Relaxed structures: Pd3Ni

The outermost plane of Pd on both faces of a (0001) film of Pd3Ni was replaced by Co, Zn or Pt. The film has 16 atoms in its cell. They relaxed, at the in-plane lattice that an earlier step gave it.

A (0001) film of Pd3Ni, about 9 Å thick, spin-polarized, relaxed in PBEsol (VASP):
16
Lattice="5.3665 0 0 -2.6833 4.6475 0 0 0 19.6088" pbc="T T F"
Pd 0 1.562 6.499
Pd -1.33 3.866 6.499
Pd 1.33 3.866 6.499
Ni 2.683 1.549 6.633
Pd 1.358 0.784 8.714
Pd 4.009 0.784 8.714
Ni 0 3.098 8.691
Pd 2.683 3.08 8.714
Ni 2.683 1.549 10.918
Pd 0 1.568 10.895
Pd -1.326 3.864 10.895
Pd 1.326 3.864 10.895
Ni 0 3.098 12.975
Pd 1.353 0.781 13.11
Pd 4.013 0.781 13.11
Pd 2.683 3.085 13.11

A (0001) film of Pd3Ni, about 9 Å thick, with Co for the outermost Pd, spin-polarized, relaxed in PBEsol (VASP):
16
Lattice="5.3665 0 0 -2.6833 4.6475 0 0 0 19.6346" pbc="T T F"
Ni 2.683 1.549 6.68
Co 0 1.729 6.769
Co -1.186 3.783 6.769
Co 1.186 3.783 6.769
Pd 1.347 0.778 8.688
Pd 4.019 0.778 8.688
Pd 2.683 3.092 8.688
Ni 0 3.098 8.756
Ni 2.683 1.549 10.879
Pd 0 1.556 10.947
Pd -1.336 3.87 10.947
Pd 1.336 3.87 10.947
Co 1.497 0.864 12.866
Co 3.869 0.864 12.866
Co 2.683 2.919 12.866
Ni 0 3.098 12.955

A (0001) film of Pd3Ni, about 9 Å thick, with Zn for the outermost Pd, relaxed in PBEsol (VASP):
16
Lattice="5.3665 0 0 -2.6833 4.6475 0 0 0 19.6346" pbc="T T F"
Zn 0 1.574 6.63
Zn -1.32 3.861 6.63
Zn 1.32 3.861 6.63
Ni 2.683 1.549 6.656
Pd 1.353 0.781 8.696
Pd 4.014 0.781 8.696
Ni 0 3.098 8.708
Pd 2.683 3.086 8.696
Ni 2.683 1.549 10.927
Pd 0 1.562 10.939
Pd -1.331 3.867 10.939
Pd 1.331 3.867 10.939
Zn 1.363 0.787 13.004
Zn 4.004 0.787 13.004
Ni 0 3.098 12.979
Zn 2.683 3.074 13.004

A (0001) film of Pd3Ni, about 9 Å thick, with Pt for the outermost Pd, spin-polarized, relaxed in PBEsol (VASP):
16
Lattice="5.3665 0 0 -2.6833 4.6475 0 0 0 19.6346" pbc="T T F"
Pt 0 1.561 6.503
Pt -1.331 3.867 6.503
Pt 1.331 3.867 6.503
Ni 2.683 1.549 6.56
Pd 1.358 0.784 8.73
Pd 4.008 0.784 8.73
Ni 0 3.098 8.666
Pd 2.683 3.079 8.73
Pd 0 1.568 10.905
Pd -1.325 3.863 10.905
Pd 1.325 3.863 10.905
Ni 2.683 1.549 10.969
Pt 1.352 0.781 13.131
Pt 4.014 0.781 13.131
Ni 0 3.098 13.075
Pt 2.683 3.086 13.131
